Li4Mn3ZnO8 (C2/m)

The starting structure is that of Li4MgNi3O8 (C2/m), with Ni replaced by Mn, and Mg replaced by Zn.

Method
VASP relaxed the atoms and the lattice in PBE+U, with PBE PAW potentials (Li_sv, O, Mn_pv, Zn), a 520 eV cutoff, Gaussian smearing of 0.05 eV, U = 3.9 eV on Mn d and 5×5×5 k-points along the computed cell's own vectors. r2SCAN was run once at that geometry, with no U, from the same starting spins. The spins are collinear and spin–orbit coupling is left out, so no moment has an orbital part. An atom's moment is the part within a sphere round it, so the atoms' moments needn't add up to the cell's. In a test, such moments on V to Ni lay typically 0.2 to 0.4 μB from measured ordered moments. In a test, a search of spin orders like the one below ended with antiparallel spins for three in four known antiferromagnets, and with parallel ones for seven in eight ferromagnets.

Computing times, on virtual CPUs of a shared server
Method | k-points | Work | Runs | Total CPU time
PBE+U (VASP) | 5×5×5 | 1 cell of 16 atoms, relaxed | 4 | 74 min
r2SCAN (VASP) | 5×5×5 | 1 cell of 16 atoms, fixed geometry | 1 | 34 min
A total includes any relaxation, mostly from another method's geometry, and further runs for band edges, spin states, other properties or references, whose cells and meshes can differ.

The PBE+U formation energy is against the pure elements, each relaxed by the same method but with no U on Mn. It includes the fitted corrections of Wang et al. (2021) that the Materials Project uses: −0.687 eV for each O and −1.668 eV for each Mn. In a test on known compounds, such values lay typically 0.05 eV per atom from measured enthalpies, and over 0.18 in one case of ten. It doesn't show whether the crystal is stable against other compounds.

Results
Net spin moment of the 16-atom cell: PBE+U gives 11.00 μB, r2SCAN gives 10.99 μB
Formation energy: PBE+U gives −2.081 eV/atom
Volume: PBE+U gives 9.37 Å³ per atom

In PBE+U the state given has parallel spins, and a gap at the computed k-points. Its spins started with sizes of 5 μB on Mn. The crystal was first relaxed from a start with parallel spins, and two other patterns of signs were then tried at that geometry. The first state is the one given. The nearest other had antiparallel spins that don't cancel, with a net moment of 5.00 μB for this cell, and lay 23 meV per atom of Mn above it. An order that wasn't tried may lie lower. The relaxation kept the symmetry of the atoms and their starting spins. Any distortions of under 0.02 Å were then averaged out.

Structure
The crystal is monoclinic (C2/m). Its 16-atom cell in extended XYZ format, in Å:
16
Lattice="5.1252 -3.0284 -0.0639 5.1252 3.0284 -0.0639 -3.5618 0 4.8752" pbc="T T T"
Li 0 0 0
Li 5.125 0 -0.064
Li 2.563 -1.514 -0.032
Li 2.563 1.514 -0.032
O 6.953 0 1.089
O -0.264 0 3.659
O 5.165 0 3.361
O 1.524 0 1.386
O 4.233 1.635 1.295
O 2.456 -1.635 3.452
O 2.456 1.635 3.452
O 4.233 -1.635 1.295
Mn -1.781 0 2.438
Mn 0.782 -1.514 2.406
Mn 0.782 1.514 2.406
Zn 3.344 0 2.374

Spin moments in μB, in the same order of atoms:
PBE+U: 0.00 0.00 0.00 0.00 0.08 0.08 −0.05 −0.05 −0.06 −0.06 −0.06 −0.06 3.18 3.87 3.87 0.02
r2SCAN: 0.00 0.00 0.00 0.00 0.15 0.15 −0.01 −0.01 −0.01 −0.01 −0.01 −0.01 2.96 3.73 3.73 0.02